Relaxed structures: Cd4ZnHgTe6

In Cd4ZnHgTe6, every Te atom was replaced by S or Se. Each began in the structure of Cd4ZnHgTe6, and the atoms and the lattice relaxed within its symmetry.

Cd4ZnHgS6 (P1), relaxed in PBEsol (VASP):
12
Lattice="3.5248 -6.1103 0.0005 3.5259 6.1109 0.0008 -2.3523 0 6.6525" pbc="T T T"
S 0.026 1.036 2.326
S 3.492 -1.04 2.5
S 3.513 3.064 2.498
Cd 2.344 -3.111 3.336
Cd 2.339 1.018 3.342
Hg 2.352 5.159 3.342
S 2.284 -3.184 5.857
S -1.242 -0.894 5.88
S 2.474 1.016 5.869
Zn 1.167 -5.09 6.638
Cd 1.181 -1.03 6.637
Cd 1.171 3.059 6.636

Cd4ZnHgS6 (P1), relaxed in r2SCAN (VASP):
12
Lattice="3.5522 -6.1591 0.0008 3.5534 6.1598 0.0006 -2.3706 -0.0003 6.7075" pbc="T T T"
S 0.027 1.047 2.337
S 3.519 -1.048 2.522
S 3.54 3.09 2.52
Cd 2.363 -3.136 3.364
Cd 2.357 1.027 3.369
Hg 2.374 5.207 3.371
S 2.299 -3.216 5.906
S -1.253 -0.899 5.931
S 2.496 1.023 5.918
Zn 1.174 -5.135 6.689
Cd 1.192 -1.041 6.694
Cd 1.179 3.083 6.692

Cd4ZnHgSe6 (P1), relaxed in PBEsol (VASP):
12
Lattice="3.6863 -6.3879 0.0004 3.6862 6.3878 0.0009 -2.4597 0.0003 6.954" pbc="T T T"
Se 0.026 1.081 2.444
Se 3.654 -1.088 2.613
Se 3.673 3.204 2.613
Cd 2.451 -3.251 3.486
Cd 2.448 1.063 3.491
Hg 2.456 5.39 3.493
Se 2.394 -3.316 6.119
Se -1.293 -0.945 6.142
Se 2.576 1.063 6.13
Zn 1.221 -5.32 6.936
Cd 1.234 -1.075 6.939
Cd 1.224 3.197 6.94

Cd4ZnHgSe6 (P1), relaxed in r2SCAN (VASP):
12
Lattice="3.7117 -6.4335 0.0003 3.7139 6.4347 0.0009 -2.4775 -0.0001 7.0046" pbc="T T T"
Se 0.028 1.09 2.455
Se 3.681 -1.096 2.634
Se 3.701 3.226 2.633
Cd 2.469 -3.276 3.511
Cd 2.466 1.071 3.516
Hg 2.48 5.434 3.521
Se 2.408 -3.345 6.164
Se -1.305 -0.948 6.19
Se 2.595 1.07 6.175
Zn 1.224 -5.358 6.982
Cd 1.243 -1.084 6.992
Cd 1.233 3.221 6.991
